Relaxed structures: Ti7TaC4

In Ti7TaC4, one Ta atom in 4 was replaced by Zr, Nb or W. All runs used one cell of 48 atoms, in which the atoms and the lattice relaxed.

Ti7TaC4 (R3m), relaxed in vdW-DF3-opt2 (Quantum ESPRESSO):
{"group": "R3m", "cell": {"a": 6.084, "c": 14.855}, "sites": [["C", "3a", 0, 0, 0.8755], ["C", "9b", 0.0015, 0.5008, 0.3741], ["Ta", "3a", 0, 0, 0.1225], ["Ti", "3a", 0, 0, 0.6309], ["Ti", "9b", 0.0129, 0.5064, 0.6261], ["Ti", "9b", 0.1741, 0.3482, 0.4568]]}

Ti7TaC4 (R3m), relaxed in r2SCAN+rVV10 (our DFT code):
{"group": "R3m", "cell": {"a": 6.097, "c": 14.891}, "sites": [["C", "3a", 0, 0, 0.8755], ["C", "9b", 0.0012, 0.5006, 0.3742], ["Ta", "3a", 0, 0, 0.1216], ["Ti", "3a", 0, 0, 0.6318], ["Ti", "9b", 0.0142, 0.5071, 0.6262], ["Ti", "9b", 0.1748, 0.3495, 0.4567]]}

Ti7TaC4 (R3m), relaxed in HSE06 (our DFT code):
{"group": "R3m", "cell": {"a": 6.091, "c": 14.853}, "sites": [["C", "3a", 0, 0, 0.8757], ["C", "9b", 0.0022, 0.5011, 0.374], ["Ta", "3a", 0, 0, 0.121], ["Ti", "3a", 0, 0, 0.6325], ["Ti", "9b", 0.0174, 0.5087, 0.6268], ["Ti", "9b", 0.1762, 0.3524, 0.4561]]}

Zr substituting for Ta in Ti7TaC4 (R3m), 1 in 4, relaxed in r2SCAN (our DFT code):
{"group": "R3m", "cell": {"a": 12.27, "c": 14.963}, "sites": [["C", "3a", 0, 0, 0.8756], ["C", "9b", 0.0002, 0.5001, 0.8754], ["C", "9b", 0.0856, 0.1712, 0.0385], ["C", "9b", 0.1659, 0.083, 0.7078], ["C", "18c", 0.0832, 0.4165, 0.0411], ["Ta", "9b", 0.1669, 0.3339, 0.4547], ["Ti", "3a", 0, 0, 0.6325], ["Ti", "9b", 0.0787, 0.1574, 0.7898], ["Ti", "9b", 0.0884, 0.1768, 0.295], ["Ti", "9b", 0.1582, 0.0791, 0.96], ["Ti", "9b", 0.1688, 0.3376, 0.9645], ["Ti", "9b", 0.175, 0.0875, 0.4569], ["Ti", "18c", 0.0099, 0.2558, 0.1221], ["Ti", "18c", 0.0879, 0.4131, 0.2931], ["Zr", "3a", 0, 0, 0.1266]]}

Zr substituting for Ta in Ti7TaC4 (R3m), 1 in 4, relaxed in PBEsol (our DFT code):
{"group": "R3m", "cell": {"a": 12.171, "c": 14.84}, "sites": [["C", "3a", 0, 0, 0.8755], ["C", "9b", 0.0002, 0.5001, 0.8754], ["C", "9b", 0.0855, 0.1709, 0.0387], ["C", "9b", 0.1658, 0.0829, 0.7077], ["C", "18c", 0.0834, 0.4165, 0.0411], ["Ta", "9b", 0.1669, 0.3338, 0.4553], ["Ti", "3a", 0, 0, 0.6319], ["Ti", "9b", 0.0789, 0.1579, 0.7899], ["Ti", "9b", 0.0881, 0.1763, 0.2949], ["Ti", "9b", 0.1587, 0.0793, 0.9599], ["Ti", "9b", 0.1686, 0.3373, 0.9639], ["Ti", "9b", 0.1747, 0.0874, 0.4569], ["Ti", "18c", 0.0094, 0.2554, 0.1222], ["Ti", "18c", 0.0876, 0.4133, 0.2931], ["Zr", "3a", 0, 0, 0.127]]}

Zr substituting for Ta in Ti7TaC4 (R3m), 1 in 4, relaxed in vdW-DF3-opt2 (Quantum ESPRESSO):
{"group": "R3m", "cell": {"a": 12.209, "c": 14.889}, "sites": [["C", "3a", 0, 0, 0.8755], ["C", "9b", 0.0003, 0.5001, 0.8754], ["C", "9b", 0.0855, 0.171, 0.0385], ["C", "9b", 0.1657, 0.0829, 0.7076], ["C", "18c", 0.0834, 0.4165, 0.0411], ["Ta", "9b", 0.1669, 0.3339, 0.456], ["Ti", "3a", 0, 0, 0.6313], ["Ti", "9b", 0.0793, 0.1586, 0.79], ["Ti", "9b", 0.0878, 0.1757, 0.2948], ["Ti", "9b", 0.1594, 0.0797, 0.9597], ["Ti", "9b", 0.1687, 0.3374, 0.9635], ["Ti", "9b", 0.174, 0.087, 0.4571], ["Ti", "18c", 0.0087, 0.2551, 0.1223], ["Ti", "18c", 0.0872, 0.4137, 0.2929], ["Zr", "3a", 0, 0, 0.1274]]}

Zr substituting for Ta in Ti7TaC4 (R3m), 1 in 4, relaxed in r2SCAN+rVV10 (our DFT code):
{"group": "R3m", "cell": {"a": 12.238, "c": 14.927}, "sites": [["C", "3a", 0, 0, 0.8756], ["C", "9b", 0.0003, 0.5001, 0.8755], ["C", "9b", 0.0856, 0.1712, 0.0384], ["C", "9b", 0.1659, 0.0829, 0.7077], ["C", "18c", 0.0833, 0.4165, 0.0411], ["Ta", "9b", 0.1669, 0.3339, 0.4551], ["Ti", "3a", 0, 0, 0.6321], ["Ti", "9b", 0.0789, 0.1578, 0.7899], ["Ti", "9b", 0.0882, 0.1764, 0.295], ["Ti", "9b", 0.1587, 0.0794, 0.9599], ["Ti", "9b", 0.1688, 0.3376, 0.9642], ["Ti", "9b", 0.1746, 0.0873, 0.457], ["Ti", "18c", 0.0095, 0.2555, 0.1221], ["Ti", "18c", 0.0877, 0.4134, 0.293], ["Zr", "3a", 0, 0, 0.1268]]}

Zr substituting for Ta in Ti7TaC4 (R3m), 1 in 4, relaxed in HSE06 (our DFT code):
{"group": "R3m", "cell": {"a": 12.217, "c": 14.883}, "sites": [["C", "3a", 0, 0, 0.8756], ["C", "9b", 0.0002, 0.5001, 0.8756], ["C", "9b", 0.0856, 0.1713, 0.0385], ["C", "9b", 0.1654, 0.0827, 0.7075], ["C", "18c", 0.0835, 0.4162, 0.0409], ["Ta", "9b", 0.1669, 0.3338, 0.4547], ["Ti", "3a", 0, 0, 0.6326], ["Ti", "9b", 0.0784, 0.1567, 0.7894], ["Ti", "9b", 0.0887, 0.1774, 0.2954], ["Ti", "9b", 0.1575, 0.0787, 0.9603], ["Ti", "9b", 0.1687, 0.3373, 0.9647], ["Ti", "9b", 0.1759, 0.0879, 0.4564], ["Ti", "18c", 0.0105, 0.2559, 0.1218], ["Ti", "18c", 0.0882, 0.4127, 0.2935], ["Zr", "3a", 0, 0, 0.1263]]}

Nb substituting for Ta in Ti7TaC4 (R3m), 1 in 4, relaxed in r2SCAN (our DFT code):
{"group": "R3m", "cell": {"a": 12.234, "c": 14.928}, "sites": [["C", "3a", 0, 0, 0.8757], ["C", "9b", 0.0001, 0.5, 0.8755], ["C", "9b", 0.0841, 0.1682, 0.0403], ["C", "9b", 0.166, 0.083, 0.7076], ["C", "18c", 0.0836, 0.4165, 0.0409], ["Nb", "3a", 0, 0, 0.1214], ["Ta", "9b", 0.1667, 0.3335, 0.4546], ["Ti", "3a", 0, 0, 0.6323], ["Ti", "9b", 0.079, 0.158, 0.7899], ["Ti", "9b", 0.0874, 0.1747, 0.2933], ["Ti", "9b", 0.1588, 0.0794, 0.9599], ["Ti", "9b", 0.1671, 0.3342, 0.9652], ["Ti", "9b", 0.1752, 0.0876, 0.4566], ["Ti", "18c", 0.0089, 0.2545, 0.123], ["Ti", "18c", 0.0873, 0.4129, 0.293]]}

Nb substituting for Ta in Ti7TaC4 (R3m), 1 in 4, relaxed in PBEsol (our DFT code):
{"group": "R3m", "cell": {"a": 12.135, "c": 14.807}, "sites": [["C", "3a", 0, 0, 0.8756], ["C", "9b", 0.0001, 0.5, 0.8755], ["C", "9b", 0.0841, 0.1681, 0.0404], ["C", "9b", 0.1659, 0.0829, 0.7076], ["C", "18c", 0.0837, 0.4164, 0.0409], ["Nb", "3a", 0, 0, 0.1219], ["Ta", "9b", 0.1667, 0.3334, 0.4553], ["Ti", "3a", 0, 0, 0.6315], ["Ti", "9b", 0.0792, 0.1585, 0.7899], ["Ti", "9b", 0.0871, 0.1742, 0.2932], ["Ti", "9b", 0.1594, 0.0797, 0.9598], ["Ti", "9b", 0.167, 0.334, 0.9646], ["Ti", "9b", 0.1747, 0.0874, 0.4567], ["Ti", "18c", 0.0084, 0.2543, 0.1231], ["Ti", "18c", 0.087, 0.4131, 0.293]]}

Nb substituting for Ta in Ti7TaC4 (R3m), 1 in 4, relaxed in vdW-DF3-opt2 (Quantum ESPRESSO):
{"group": "R3m", "cell": {"a": 12.171, "c": 14.854}, "sites": [["C", "3a", 0, 0, 0.8756], ["C", "9b", 0.0001, 0.5, 0.8755], ["C", "9b", 0.0841, 0.1682, 0.0403], ["C", "9b", 0.1659, 0.0829, 0.7075], ["C", "18c", 0.0837, 0.4164, 0.0409], ["Nb", "3a", 0, 0, 0.1226], ["Ta", "9b", 0.1667, 0.3335, 0.456], ["Ti", "3a", 0, 0, 0.631], ["Ti", "9b", 0.0796, 0.1592, 0.7901], ["Ti", "9b", 0.0867, 0.1734, 0.293], ["Ti", "9b", 0.1601, 0.0801, 0.9597], ["Ti", "9b", 0.167, 0.3341, 0.964], ["Ti", "9b", 0.174, 0.087, 0.4568], ["Ti", "18c", 0.0076, 0.2539, 0.1233], ["Ti", "18c", 0.0866, 0.4135, 0.2929]]}

Nb substituting for Ta in Ti7TaC4 (R3m), 1 in 4, relaxed in r2SCAN+rVV10 (our DFT code):
{"group": "R3m", "cell": {"a": 12.199, "c": 14.891}, "sites": [["C", "3a", 0, 0, 0.8757], ["C", "9b", 0.0001, 0.5, 0.8755], ["C", "9b", 0.0841, 0.1682, 0.0403], ["C", "9b", 0.166, 0.083, 0.7076], ["C", "18c", 0.0836, 0.4164, 0.0409], ["Nb", "3a", 0, 0, 0.1219], ["Ta", "9b", 0.1667, 0.3335, 0.4551], ["Ti", "3a", 0, 0, 0.6318], ["Ti", "9b", 0.0793, 0.1585, 0.79], ["Ti", "9b", 0.0871, 0.1741, 0.2932], ["Ti", "9b", 0.1595, 0.0797, 0.9598], ["Ti", "9b", 0.1671, 0.3342, 0.9648], ["Ti", "9b", 0.1747, 0.0873, 0.4568], ["Ti", "18c", 0.0084, 0.2543, 0.1231], ["Ti", "18c", 0.087, 0.4132, 0.2929]]}

Nb substituting for Ta in Ti7TaC4 (R3m), 1 in 4, relaxed in HSE06 (our DFT code):
{"group": "R3m", "cell": {"a": 12.187, "c": 14.851}, "sites": [["C", "3a", 0, 0, 0.8758], ["C", "9b", 0.0001, 0.5, 0.8757], ["C", "9b", 0.0842, 0.1685, 0.0403], ["C", "9b", 0.1655, 0.0828, 0.7074], ["C", "18c", 0.0839, 0.4162, 0.0407], ["Nb", "3a", 0, 0, 0.1207], ["Ta", "9b", 0.1667, 0.3334, 0.4544], ["Ti", "3a", 0, 0, 0.6326], ["Ti", "9b", 0.0786, 0.1571, 0.7895], ["Ti", "9b", 0.0878, 0.1756, 0.2937], ["Ti", "9b", 0.1579, 0.0789, 0.9603], ["Ti", "9b", 0.167, 0.334, 0.9656], ["Ti", "9b", 0.1761, 0.088, 0.4562], ["Ti", "18c", 0.0097, 0.2549, 0.1227], ["Ti", "18c", 0.0878, 0.4123, 0.2935]]}

W substituting for Ta in Ti7TaC4 (R3m), 1 in 4, relaxed in r2SCAN (our DFT code):
{"group": "R3m", "cell": {"a": 12.197, "c": 14.897}, "sites": [["C", "3a", 0, 0, 0.8757], ["C", "9b", 0.0001, 0.5001, 0.8755], ["C", "9b", 0.0826, 0.1653, 0.0421], ["C", "9b", 0.1662, 0.0831, 0.7073], ["C", "18c", 0.0838, 0.4162, 0.0407], ["Ta", "9b", 0.0004, 0.5002, 0.1212], ["Ti", "3a", 0, 0, 0.6319], ["Ti", "9b", 0.0027, 0.5014, 0.6326], ["Ti", "9b", 0.0794, 0.1588, 0.79], ["Ti", "9b", 0.0861, 0.1722, 0.2914], ["Ti", "9b", 0.1598, 0.0799, 0.9596], ["Ti", "9b", 0.1753, 0.0876, 0.4563], ["Ti", "18c", 0.0073, 0.2532, 0.124], ["Ti", "18c", 0.0866, 0.4127, 0.2928], ["W", "3a", 0, 0, 0.119]]}

W substituting for Ta in Ti7TaC4 (R3m), 1 in 4, relaxed in PBEsol (our DFT code):
{"group": "R3m", "cell": {"a": 12.102, "c": 14.777}, "sites": [["C", "3a", 0, 0, 0.8756], ["C", "9b", 0.0001, 0.5, 0.8755], ["C", "9b", 0.0827, 0.1655, 0.0421], ["C", "9b", 0.166, 0.083, 0.7073], ["C", "18c", 0.0839, 0.4162, 0.0406], ["Ta", "9b", 0.0004, 0.5002, 0.1219], ["Ti", "3a", 0, 0, 0.6312], ["Ti", "9b", 0.0027, 0.5014, 0.6319], ["Ti", "9b", 0.0796, 0.1591, 0.79], ["Ti", "9b", 0.0859, 0.1718, 0.2914], ["Ti", "9b", 0.1602, 0.0801, 0.9597], ["Ti", "9b", 0.1748, 0.0874, 0.4563], ["Ti", "18c", 0.007, 0.2531, 0.1241], ["Ti", "18c", 0.0865, 0.413, 0.2928], ["W", "3a", 0, 0, 0.1198]]}

W substituting for Ta in Ti7TaC4 (R3m), 1 in 4, relaxed in vdW-DF3-opt2 (Quantum ESPRESSO):
{"group": "R3m", "cell": {"a": 12.138, "c": 14.821}, "sites": [["C", "3a", 0, 0, 0.8756], ["C", "9b", 0, 0.5, 0.8755], ["C", "9b", 0.0828, 0.1655, 0.042], ["C", "9b", 0.166, 0.083, 0.7073], ["C", "18c", 0.0839, 0.4162, 0.0406], ["Ta", "9b", 0.0004, 0.5002, 0.1226], ["Ti", "3a", 0, 0, 0.6306], ["Ti", "9b", 0.0027, 0.5013, 0.6313], ["Ti", "9b", 0.0799, 0.1599, 0.7902], ["Ti", "9b", 0.0854, 0.1709, 0.2911], ["Ti", "9b", 0.161, 0.0805, 0.9596], ["Ti", "9b", 0.174, 0.087, 0.4565], ["Ti", "18c", 0.0062, 0.2526, 0.1243], ["Ti", "18c", 0.0861, 0.4134, 0.2927], ["W", "3a", 0, 0, 0.121]]}

W substituting for Ta in Ti7TaC4 (R3m), 1 in 4, relaxed in r2SCAN+rVV10 (our DFT code):
{"group": "R3m", "cell": {"a": 12.163, "c": 14.857}, "sites": [["C", "3a", 0, 0, 0.8757], ["C", "9b", 0.0001, 0.5, 0.8755], ["C", "9b", 0.0826, 0.1653, 0.0421], ["C", "9b", 0.1662, 0.0831, 0.7073], ["C", "18c", 0.0838, 0.4162, 0.0407], ["Ta", "9b", 0.0003, 0.5002, 0.1217], ["Ti", "3a", 0, 0, 0.6315], ["Ti", "9b", 0.0027, 0.5014, 0.6321], ["Ti", "9b", 0.0796, 0.1593, 0.7901], ["Ti", "9b", 0.0858, 0.1716, 0.2912], ["Ti", "9b", 0.1604, 0.0802, 0.9595], ["Ti", "9b", 0.1748, 0.0874, 0.4564], ["Ti", "18c", 0.0068, 0.2529, 0.1242], ["Ti", "18c", 0.0863, 0.4131, 0.2927], ["W", "3a", 0, 0, 0.1196]]}

W substituting for Ta in Ti7TaC4 (R3m), 1 in 4, relaxed in HSE06 (our DFT code):
{"group": "R3m", "cell": {"a": 12.155, "c": 14.828}, "sites": [["C", "3a", 0, 0, 0.8759], ["C", "9b", 0.0002, 0.5001, 0.8756], ["C", "9b", 0.0829, 0.1658, 0.0418], ["C", "9b", 0.1657, 0.0829, 0.7071], ["C", "18c", 0.0842, 0.4161, 0.0406], ["Ta", "9b", 0.0004, 0.5002, 0.121], ["Ti", "3a", 0, 0, 0.6324], ["Ti", "9b", 0.0027, 0.5014, 0.6332], ["Ti", "9b", 0.0788, 0.1577, 0.7895], ["Ti", "9b", 0.0867, 0.1734, 0.2919], ["Ti", "9b", 0.1586, 0.0793, 0.9601], ["Ti", "9b", 0.1763, 0.0881, 0.4559], ["Ti", "18c", 0.0085, 0.2539, 0.1236], ["Ti", "18c", 0.0873, 0.4121, 0.2933], ["W", "3a", 0, 0, 0.1183]]}
